Computed properties of In3Ga3AlSb7 (R3m)

This crystal was derived from In3Ga3AlP7 (R3m; itself made from InP by substitution) by replacing P by Sb.

Method
The geometry is from r2SCAN (500 eV cutoff) under symmetry constraints. Single-point runs followed with the hybrid HSE06.

Computing times, on virtual CPUs of a shared AMD EPYC server
Method | k-points | One run
r2SCAN | 7×7×7 | 3.6 min on 4 CPUs
HSE06 | 4×4×4 | 1.8 min on 6 CPUs
HSE12 | 4×4×4 | 97 s on 6 CPUs
One run is the wall time to compute the 14-atom cell from scratch, at fixed geometry with those k-points, plus any analysis of its bands, orbitals and charges, which differs between methods.

Spin-orbit coupling is left out of the properties listed below, though the crystal holds Sb. For the thermal conductivity, force constants were fitted to randomly displaced supercells, with k-meshes of their own, for the phonons' Boltzmann equation with three-phonon, four-phonon and isotope scattering. The crystal is perfect, ordered and at its 0 K volume, and conduction and scattering by electrons are left out. With r2SCAN or PBEsol, half of about 90 measured crystals came within a fifth and nine in ten within a factor of 2, not counting the softest and most anharmonic, for which no value is given. Where a gap was too narrow for Born charges, long-range dipole forces are left out, which in tests changed a value by up to about 10%. A random alloy can conduct several times less than an ordered one, and tens of times less if its masses differ widely. A learned potential lacks long-range dipole forces, and is typically 10 to 25% from DFT.

Structure
data_In3Ga3AlSb7
_symmetry_space_group_name_H-M 'R3m'
_symmetry_Int_Tables_number 160
_cell_length_a 4.469
_cell_length_b 4.469
_cell_length_c 76.785
_cell_angle_alpha 90
_cell_angle_beta 90
_cell_angle_gamma 120
loop_
_atom_site_label
_atom_site_fract_x
_atom_site_fract_y
_atom_site_fract_z
Al1 0 0 0.8576
Sb1 0 0 0.9643
Sb2 0 0 0.2523
Sb3 0 0 0.5351
Sb4 0 0 0.8229
Sb5 0 0 0.1057
Sb6 0 0 0.3936
Sb7 0 0 0.6765
Ga1 0 0 0.999
Ga2 0 0 0.2868
Ga3 0 0 0.4282
In1 0 0 0.572
In2 0 0 0.1426
In3 0 0 0.7134

Stability
At 0 K, r2SCAN finds no imaginary vibration at the zone centre.

Properties
Method | Band gap (eV) | Formation energy (eV/atom) | Volume per atom (Å³) | Mean lattice thermal conductivity at 300 K (W/(m K))
r2SCAN | 0.04 | −0.220 | 31.62 | 12.5
HSE06 | 0.35 | n/a | n/a | n/a

The r2SCAN gap is so narrow that the bands may be crossed or inverted. PBEsol in a DFT program disagrees on the formation energy, giving −0.081 eV/atom.